Crystal record: Mg2SnTe3 (Immm)

This crystal was modelled from Mg2SnS3 (Immm; itself made from MgS by substitution) by replacing S by Te.

Structure relaxed by PBEsol in our DFT code. Relaxed separately: the machine-learned potential MACE-MPA-0+D3(BJ) and PBE (VASP).

Computing times, on virtual CPUs of a shared Intel Xeon (Granite Rapids) server
Method | k-points | One run
PBEsol (our DFT code) | 7×7×7 | 88 s on 1 CPU
PBE (VASP) | 7×7×7 | not given
MACE-MPA-0+D3(BJ) | n/a | under 1 s on 1 CPU
One run is the wall time to compute the 6-atom cell from scratch, at fixed geometry with those k-points, plus any analysis of its bands, orbitals and charges, which differs between methods.

{"space_group": "Immm (No. 71)", "abc_angstrom": [4.279, 6.084, 12.797], "angles": [90, 90, 90], "sites": [["Mg", "4i", 0, 0, 0.164], ["Te", "4j", 0, 0.5, 0.1768], ["Te", "2b", 0.5, 0, 0], ["Sn", "2c", 0, 0, 0.5]]}

Mg has 6 Te at 2.95 to 3.05 Å; Sn has 6 Te at 3.04 to 3.11 Å.

At 0 K, PBEsol finds no imaginary vibration at the zone centre.

Property | PBEsol | MACE-MPA-0+D3(BJ) | PBE
Formation energy (eV/atom) | −0.629 | −0.641 | −0.614
Volume per atom (Å³) | 27.76 | 27.28 | 28.94
Bulk modulus (GPa) | 49 | 46 | n/a
Shear modulus (GPa) | 27 | 26 | n/a
Debye temperature from elasticity (K) | 243 | 238 | n/a
Highest TO phonon at Γ (cm⁻¹) | 205 | 199 | n/a

It has no band gap in PBEsol.